Computed properties of W2ZrTiN4 (P3m1)

W2ZrTiN4 was built from Hf2ZrTiN4 (P3m1; itself made from HfN by substitution) by replacing Hf by W.

How was it computed?
The geometry is from r2SCAN (our DFT code, 500 eV cutoff) under symmetry constraints. Values from PBEsol (our DFT code) follow a separate relaxation.

Computing times, on virtual CPUs of a shared Intel Xeon server
Method | k-points | One run
r2SCAN (our DFT code) | 15×15×4 | 1.9 min on 1 CPU
PBEsol (our DFT code) | 15×15×4 | 47 s on 1 CPU
SCAN (VASP) | 15×15×4 | not given
HSE06 (our DFT code) | 12×12×3 | 86 s on 4 CPUs
HSEsol (our DFT code) | 12×12×3 | 93 s on 4 CPUs
One run is the wall time to compute the 8-atom cell from scratch, at fixed geometry with those k-points, plus any analysis of its bands, orbitals and charges, which differs between methods.

The resistivity is only the part that phonons cause in a perfect, ordered crystal, by the Boltzmann equation with harmonic phonons and no thermal expansion. In tests, half of 74 compounds measured 1.1 to 2 times r2SCAN's value, or 1.2 to 2.1 times PBEsol's, in part from their defects. A quarter measured more, carbides often several times as much, and a few about a third less than was computed. Spin-orbit coupling is left out, and can matter with W: in tests with Ta, W, Re, Ir and Pt, leaving it out put the resistivity 4 to 36% low. With a mean free path under about 3 nm a real metal's resistivity begins to saturate. That is left out, and may be why PBEsol puts titanium's and vanadium's about 25% high. Vanadium's is 60% high in r2SCAN, which makes its coupling too strong. The mean over directions is the inverse of the mean conductivity, and is near a polycrystal's value.

Where are the atoms?
The crystal is trigonal (P3m1). Its primitive cell in extended XYZ format, in Å:
8
Lattice="2.9456 0 0 -1.4728 2.551 0 0 0 11.0855" pbc="T T T"
N 0 1.701 0.148
N 0 1.701 2.813
N 0 1.701 5.483
N 0 1.701 8.173
Ti 1.473 0.85 6.958
Zr 0 0 9.604
W 0 0 4.229
W 1.473 0.85 1.391

What does the calculation predict?
Property | Method and value
Formation energy (eV/atom) | r2SCAN gives −0.932, PBEsol gives −0.991
Volume per atom (Å³) | r2SCAN gives 10.41, PBEsol gives 10.22
Resistivity from phonons at 300 K (mean over directions), in μΩ cm | r2SCAN gives 70.6, PBEsol gives 57.5
Bulk modulus (GPa) | PBEsol gives 322

It has no band gap in r2SCAN, and the states at the Fermi level are mainly W d and Ti d. It has none in HSE06 or HSEsol either.

What is known of its stability?
At 0 K, r2SCAN finds no imaginary vibration in a supercell of 400 atoms.